Relaxed structures: TiMoAl4

In TiMoAl4, one Mo atom in 4 was replaced by V, Mn or W. All runs used one cell of 24 atoms, in which the atoms and the lattice relaxed.

TiMoAl4 (I-4m2), relaxed in r2SCAN:
{"group": "I-4m2", "cell": {"a": 3.905, "c": 24.048}, "sites": [["Al", "4e", 0, 0, 0.0876], ["Al", "4e", 0, 0, 0.2492], ["Al", "4f", 0, 0.5, 0.0006], ["Al", "4f", 0, 0.5, 0.164], ["Mo", "4f", 0, 0.5, 0.6751], ["Ti", "4e", 0, 0, 0.4216]]}

TiMoAl4 (I-4m2), relaxed in PBEsol:
{"group": "I-4m2", "cell": {"a": 3.898, "c": 23.938}, "sites": [["Al", "4e", 0, 0, 0.2507], ["Al", "4e", 0, 0, 0.4121], ["Al", "4f", 0, 0.5, 0.5006], ["Al", "4f", 0, 0.5, 0.6638], ["Mo", "4f", 0, 0.5, 0.1751], ["Ti", "4e", 0, 0, 0.0785]]}

TiMoAl4 (I-4m2), relaxed in HSE06:
{"group": "I-4m2", "cell": {"a": 3.863, "c": 24.554}, "sites": [["Al", "4e", 0, 0, 0.251], ["Al", "4e", 0, 0, 0.4129], ["Al", "4f", 0, 0.5, 0.5004], ["Al", "4f", 0, 0.5, 0.6602], ["Mo", "4f", 0, 0.5, 0.1781], ["Ti", "4e", 0, 0, 0.0764]]}

TiMoAl4 (I-4m2), relaxed in HISS:
{"group": "I-4m2", "cell": {"a": 3.845, "c": 24.554}, "sites": [["Al", "4e", 0, 0, 0.251], ["Al", "4e", 0, 0, 0.4131], ["Al", "4f", 0, 0.5, 0.5005], ["Al", "4f", 0, 0.5, 0.6597], ["Mo", "4f", 0, 0.5, 0.1785], ["Ti", "4e", 0, 0, 0.0763]]}

V substituting for Mo in TiMoAl4 (I-4m2), 1 in 4, relaxed in r2SCAN:
24
Lattice="-3.8979 3.9005 0 -3.8978 -3.9004 0 -1.9489 -1.9502 12.0149" pbc="T T T"
Al -3.898 -1.95 0.001
Al -5.847 0 0.025
Al -1.949 0 0.022
Ti -7.796 -0.021 1.902
Ti -3.898 0.021 1.902
Al -5.838 -1.95 2.117
Al -1.958 -1.95 2.117
Al -5.847 0 3.948
Al -1.949 0 3.947
Mo -3.898 -1.95 4.216
V -3.898 1.95 4.163
Al -5.858 -1.95 5.967
Al -7.795 -0.013 5.999
Al -3.898 0.013 5.999
Al -5.836 1.95 5.967
Mo -7.796 -1.95 7.804
Mo -3.898 -1.95 7.781
Al -5.847 -3.9 8.081
Al -5.847 0 8.081
Al -3.899 -3.895 9.913
Al -3.897 -0.005 9.913
Ti -5.852 -1.949 10.142
Ti -5.842 1.949 10.142
Al -5.847 0 12.012

V substituting for Mo in TiMoAl4 (I-4m2), 1 in 4, relaxed in PBEsol:
24
Lattice="-3.8895 3.8924 0 -3.8893 -3.8923 0 -1.9447 -1.9462 11.9688" pbc="T T T"
Al -3.889 -1.946 0
Al -5.834 0 0.024
Al -1.945 0 0.02
Ti -7.779 -0.022 1.895
Ti -3.889 0.023 1.895
Al -5.825 -1.946 2.114
Al -1.954 -1.946 2.114
Al -5.834 0 3.928
Al -1.945 0 3.927
V -3.889 1.946 4.149
Mo -3.889 -1.946 4.2
Al -5.846 -1.946 5.948
Al -5.822 1.946 5.948
Al -7.778 -0.013 5.978
Al -3.89 0.013 5.978
Mo -7.779 -1.946 7.779
Mo -3.889 -1.946 7.753
Al -5.834 -3.892 8.052
Al -5.834 0 8.052
Al -3.891 -3.886 9.869
Al -3.888 -0.006 9.869
Ti -5.841 -1.945 10.1
Ti -5.827 1.945 10.1
Al -5.834 0 11.963

V substituting for Mo in TiMoAl4 (I-4m2), 1 in 4, relaxed in HSE06:
24
Lattice="-3.8836 3.8614 0 -3.8836 -3.8614 0 -1.9418 -1.9307 12.1558" pbc="T T T"
Al -3.884 -1.931 0.016
Al -5.825 0 0.037
Al -1.942 0 0.033
Al -3.884 1.931 0.014
Ti -7.768 -0.018 1.918
Ti -3.883 0.018 1.918
Al -5.816 -1.931 2.139
Al -1.951 -1.931 2.139
Al -5.825 0 3.956
Al -1.942 0 3.956
V -3.884 1.931 4.23
Mo -3.884 -1.931 4.285
Al -5.835 -1.931 6.01
Al -7.767 -0.014 6.05
Al -3.884 0.014 6.05
Al -5.816 1.931 6.01
Mo -7.767 -1.931 7.818
Mo -3.884 -1.931 7.802
Al -5.825 -3.861 8.245
Al -5.825 0 8.246
Al -3.884 -3.857 10.032
Al -3.883 -0.005 10.032
Ti -5.831 -1.93 10.313
Ti -5.82 1.93 10.313

V substituting for Mo in TiMoAl4 (I-4m2), 1 in 4, relaxed in HISS:
24
Lattice="-3.8758 3.8415 0 -3.8758 -3.8416 0 -1.9379 -1.9208 12.1187" pbc="T T T"
Al -3.876 -1.921 0.015
Al -5.814 0 0.041
Al -1.938 0 0.037
Al -3.876 1.921 0.015
Ti -7.752 -0.014 1.915
Ti -3.875 0.014 1.915
Al -5.806 -1.921 2.131
Al -1.945 -1.921 2.131
Al -5.814 0 3.945
Al -1.938 0 3.945
V -3.876 1.921 4.215
Mo -3.876 -1.921 4.266
Al -5.823 -1.921 5.986
Al -7.751 -0.015 6.025
Al -3.876 0.015 6.025
Al -5.805 1.921 5.986
Mo -7.752 -1.921 7.788
Mo -3.876 -1.921 7.778
Al -5.814 -3.842 8.224
Al -5.814 0 8.224
Al -3.876 -3.839 10.005
Al -3.875 -0.003 10.005
Ti -5.817 -1.92 10.284
Ti -5.81 1.92 10.284

Mn substituting for Mo in TiMoAl4 (I-4m2), 1 in 4, spin-polarized, relaxed in r2SCAN:
24
Lattice="-3.8991 3.9268 0 -3.899 -3.9266 0 -1.9495 -1.9633 11.9584" pbc="T T T"
Al -5.849 0 0.026
Al -1.95 0 0.024
Al -3.899 1.963 0.012
Ti -7.797 -0.006 1.906
Ti -3.9 0.006 1.906
Al -5.838 -1.964 2.118
Al -1.96 -1.963 2.118
Al -5.849 0 3.942
Al -1.95 0 3.942
Mn -3.899 1.963 4.098
Mo -3.899 -1.963 4.199
Al -5.858 -1.963 5.938
Al -5.839 1.963 5.938
Al -7.798 -0.006 5.961
Al -3.9 0.006 5.961
Mo -7.798 -1.963 7.769
Mo -3.899 -1.963 7.766
Al -5.848 -3.927 8.027
Al -5.849 0 8.03
Al -3.902 -3.927 9.866
Al -3.896 0.001 9.866
Ti -5.851 -1.958 10.088
Ti -5.846 1.958 10.088
Al -5.848 -3.927 11.952

Mn substituting for Mo in TiMoAl4 (I-4m2), 1 in 4, spin-polarized, relaxed in PBEsol:
24
Lattice="-3.8825 3.9118 0 -3.8823 -3.9115 0 -1.9411 -1.9558 11.8986" pbc="T T T"
Al -3.882 -1.956 0
Al -5.824 0 0.032
Al -1.941 0 0.03
Al -3.882 1.956 0.017
Ti -3.882 -3.911 1.907
Ti -3.883 0 1.907
Al -5.828 -1.956 2.123
Al -5.819 1.956 2.123
Al -5.824 0 3.919
Al -1.941 0 3.919
Mn -3.882 1.956 4.119
Mo -3.882 -1.956 4.169
Al -5.843 -1.955 5.89
Al -7.764 -0.011 5.916
Al -3.883 0.011 5.916
Al -5.804 1.955 5.89
Mo -7.765 -1.956 7.725
Mo -3.882 -1.956 7.714
Al -5.823 -3.911 7.987
Al -5.824 0 7.989
Al -3.885 -3.908 9.811
Al -3.88 -0.003 9.811
Ti -5.829 -1.951 10.038
Ti -5.818 1.952 10.038

Mn substituting for Mo in TiMoAl4 (I-4m2), 1 in 4, spin-polarized, relaxed in HSE06:
24
Lattice="-3.8975 3.9322 0 -3.8973 -3.932 0 -1.9487 -1.966 12.0147" pbc="T T T"
Al -5.846 0 0.014
Al -1.949 0 0.015
Al -3.897 1.966 0.003
Ti -7.794 -0.022 1.88
Ti -3.898 0.022 1.88
Al -5.806 -1.967 2.124
Al -1.988 -1.965 2.124
Al -5.846 0 3.927
Al -1.949 0 3.927
Mn -3.897 1.966 4.083
Mo -3.897 -1.966 4.29
Al -3.897 -3.924 6.024
Al -5.84 -1.966 5.991
Al -1.955 -1.966 5.991
Al -3.898 -0.007 6.024
Mo -7.795 -1.966 7.767
Mo -3.897 -1.966 7.819
Al -5.846 -3.932 8.093
Al -5.846 0 8.096
Al -7.799 -0.006 9.907
Al -3.894 0.006 9.907
Ti -5.846 -1.959 10.139
Ti -5.846 1.959 10.139
Al -5.846 -3.932 11.999

W substituting for Mo in TiMoAl4 (I-4m2), 1 in 4, relaxed in r2SCAN:
24
Lattice="-3.9072 3.9062 0 -3.9072 -3.9062 0 -1.9536 -1.9531 12.0073" pbc="T T T"
Al -5.861 0 0.019
Al -1.954 0 0.017
Ti -7.815 -0.031 1.895
Ti -3.906 0.031 1.895
Al -5.832 -1.953 2.107
Al -1.983 -1.953 2.107
Al -5.861 0 3.943
Al -1.954 0 3.943
Mo -3.907 -1.953 4.224
W -3.907 1.953 4.159
Al -5.861 -1.953 5.98
Al -1.954 -1.953 5.98
Al -7.814 -0.002 6.017
Al -3.907 0.002 6.017
Mo -7.814 -1.953 7.795
Mo -3.907 -1.953 7.802
Al -5.861 -3.906 8.071
Al -5.861 0 8.07
Al -3.908 -3.906 9.903
Al -3.906 0 9.903
Ti -5.862 -1.953 10.126
Ti -5.859 1.953 10.126
Al -5.861 -3.906 12.001
Al -5.861 0 11.99

W substituting for Mo in TiMoAl4 (I-4m2), 1 in 4, relaxed in PBEsol:
24
Lattice="-3.9025 3.8988 0 -3.9026 -3.8988 0 -1.9513 -1.9494 11.9581" pbc="T T T"
Al -5.854 0 0.017
Al -1.951 0 0.018
Ti -7.805 -0.039 1.891
Ti -3.902 0.039 1.891
Al -5.818 -1.949 2.102
Al -1.987 -1.949 2.102
Al -5.854 0 3.924
Al -1.951 0 3.924
W -3.903 1.949 4.134
Mo -3.903 -1.949 4.209
Al -5.854 -1.949 5.96
Al -1.951 -1.95 5.96
Al -7.805 -0.002 5.992
Al -3.903 0.002 5.992
Mo -7.805 -1.949 7.765
Mo -3.903 -1.949 7.775
Al -5.854 -3.899 8.04
Al -5.854 0 8.039
Al -7.806 -0.002 9.856
Al -3.902 0.002 9.856
Ti -1.953 -1.95 10.08
Ti -5.852 -1.949 10.08
Al -5.854 0 11.938
Al -5.854 -3.899 11.952

W substituting for Mo in TiMoAl4 (I-4m2), 1 in 4, relaxed in HSE06:
24
Lattice="-3.8896 3.8611 0 -3.8894 -3.861 0 -1.9447 -1.9305 12.1979" pbc="T T T"
Al -3.889 -1.93 0.008
Al -5.834 0 0.026
Al -1.945 0 0.024
Al -3.89 1.931 0.002
Ti -7.779 -0.024 1.907
Ti -3.889 0.024 1.907
Al -5.808 -1.931 2.134
Al -1.971 -1.93 2.134
Al -5.834 0 3.95
Al -1.945 0 3.949
Mo -3.889 -1.93 4.325
W -3.89 1.931 4.257
Al -5.832 -1.93 6.048
Al -1.947 -1.931 6.048
Al -3.889 -3.86 6.096
Al -3.89 -0.001 6.096
Mo -7.779 -1.93 7.834
Mo -3.889 -1.93 7.843
Al -5.834 -3.861 8.284
Al -5.834 0 8.283
Al -3.89 -3.859 10.068
Al -3.889 -0.002 10.068
Ti -5.837 -1.93 10.344
Ti -5.831 1.93 10.344

W substituting for Mo in TiMoAl4 (I-4m2), 1 in 4, relaxed in HISS:
24
Lattice="-3.8588 3.8427 0 -3.8588 -3.8427 0 -1.9294 -1.9213 12.2358" pbc="T T T"
Al -3.859 -1.921 -0.001
Al -5.788 0 0.021
Al -1.929 0 0.02
Ti -7.718 -0.015 1.892
Ti -3.859 0.015 1.892
Al -5.772 -1.921 2.136
Al -1.945 -1.921 2.136
Al -5.788 0 3.93
Al -1.929 0 3.93
W -3.859 1.921 4.311
Mo -3.859 -1.921 4.353
Al -3.859 -3.843 6.129
Al -5.787 -1.921 6.077
Al -1.931 -1.921 6.077
Al -3.859 0 6.129
Mo -7.718 -1.921 7.865
Mo -3.859 -1.921 7.858
Al -5.788 -3.843 8.324
Al -5.788 0 8.323
Al -3.859 -3.84 10.107
Al -3.858 -0.003 10.107
Ti -5.791 -1.921 10.375
Ti -5.786 1.921 10.375
Al -5.788 0 12.231
